Crystal record: C4H15B11Br6Pb (P-1)

C4H15B11Br6Pb was derived from C4H15B11Br6Si (P-1) by replacing Si by Pb.

VASP relaxed the cell in HSE06+D3, with PBE PAW potentials (H, B, C, Br, Pb_d), a 520 eV cutoff, Gaussian smearing of 0.02 eV, 25% exact exchange screened at 0.2 1/Å, and energies, forces and stresses corrected to twice the k-points along each axis by r2SCAN's change. A copy was also relaxed with r2SCAN+D3(BJ) (our DFT code).

Computing times, on virtual CPUs of a shared AMD EPYC server
Method | k-points | One run
HSE06+D3 (VASP) | 2×2×2 | not given
r2SCAN+D3(BJ) (our DFT code) | 3×2×2 | 2 min on 2 CPUs
mTASK (VASP) | 3×2×2 | not given
r2SCAN+rVV10 (our DFT code) | 3×2×2 | 1.7 min on 4 CPUs
DD-RSH-CAM (our DFT code) | 2×1×1 | 98 s on 2 CPUs
One run is the wall time to compute the 74-atom cell from scratch, at fixed geometry with those k-points, plus any analysis of its bands, orbitals and charges, which differs between methods. One run of DD-RSH-CAM (our DFT code) leaves out the run for its permittivity. Semilocal runs correct the energies, forces and stresses of HSE06+D3 (VASP) for a coarse k-mesh, and a single run's time leaves them out.

An atom moved by 0.9 Å as the cell relaxed, so its bonds may not be those that it was built with. Spin-orbit coupling is left out of the properties listed below, though the crystal holds Pb. The formation energy's elemental references include the Br2 molecule and diamond-cubic C. HSE06+D3 (VASP): In tests on layered crystals, this functional mostly had a layer's own lattice within 1%, but put the layers 2 to 3% too far apart. The HSE06+D3 k-mesh is coarse, which can put its gap about 0.05 eV off.

The crystal is triclinic (P-1). Its primitive cell in POSCAR format:
C4H15B11Br6Pb
1.0
7.6804 0.174 -0.0825
3.2442 10.3642 -0.0891
0.1934 1.436 13.1156
H B C Pb Br
30 22 8 2 12
Direct
0.0153 0.0845 0.264
0.9847 0.9155 0.736
0.8094 0.0326 0.0913
0.1906 0.9674 0.9087
0.5711 0.2852 0.9947
0.4289 0.7148 0.0053
0.6256 0.4926 0.1036
0.3744 0.5074 0.8964
0.9009 0.3695 0.2703
0.0991 0.6305 0.7297
0.911 0.2593 0.088
0.089 0.7407 0.912
0.7898 0.6559 0.0765
0.2102 0.3441 0.9235
0.6774 0.8205 0.1023
0.3226 0.1795 0.8977
0.6327 0.6887 0.179
0.3673 0.3113 0.821
0.2724 0.732 0.1658
0.7276 0.268 0.8342
0.2046 0.8411 0.2621
0.7954 0.1589 0.7379
0.0939 0.8856 0.1384
0.9061 0.1144 0.8616
0.0513 0.4924 0.3807
0.9487 0.5076 0.6193
0.8255 0.5959 0.4084
0.1745 0.4041 0.5916
0.027 0.632 0.4478
0.973 0.368 0.5522
0.8613 0.1486 0.245
0.1387 0.8514 0.755
0.7386 0.1175 0.1425
0.2614 0.8825 0.8575
0.5949 0.2687 0.084
0.4051 0.7313 0.916
0.6281 0.3933 0.15
0.3719 0.6067 0.85
0.7925 0.3195 0.2492
0.2075 0.6805 0.7508
0.668 0.0977 0.2685
0.332 0.9023 0.7315
0.5015 0.171 0.1687
0.4985 0.829 0.8313
0.4339 0.3431 0.1739
0.5661 0.6569 0.8261
0.5565 0.3751 0.2766
0.4435 0.6249 0.7234
0.702 0.2223 0.3358
0.298 0.7777 0.6642
0.4762 0.2367 0.2897
0.5238 0.7633 0.7103
0.8012 0.2534 0.1379
0.1988 0.7466 0.8621
0.7349 0.7197 0.1356
0.2651 0.2803 0.8644
0.1586 0.8058 0.1964
0.8414 0.1942 0.8036
0.9658 0.5916 0.3908
0.0342 0.4084 0.6092
0.9557 0.7093 0.245
0.0443 0.2907 0.755
0.6885 0.927 0.3424
0.3115 0.073 0.6576
0.3393 0.0815 0.1218
0.6607 0.9185 0.8782
0.1863 0.4572 0.1274
0.8137 0.5428 0.8726
0.4618 0.5245 0.3547
0.5382 0.4755 0.6453
0.769 0.1911 0.4803
0.231 0.8089 0.5197
0.2835 0.2223 0.381
0.7165 0.7777 0.619

Property | Method and value
Band gap (eV) | HSE06+D3 gives 4.89, r2SCAN+D3(BJ) gives 4.10
Formation energy (eV/atom) | r2SCAN+D3(BJ) gives −0.309
Volume per atom (Å³) | HSE06+D3 gives 14.02, r2SCAN+D3(BJ) gives 13.65

The hybrid DD-RSH-CAM in our DFT code disagrees on the band gap, giving 6.52 eV. GLLB-SC in the program GPAW has no result, as it didn't converge within the allowed steps.

At 0 K, rVV10 in our DFT code finds no imaginary vibration at the zone centre.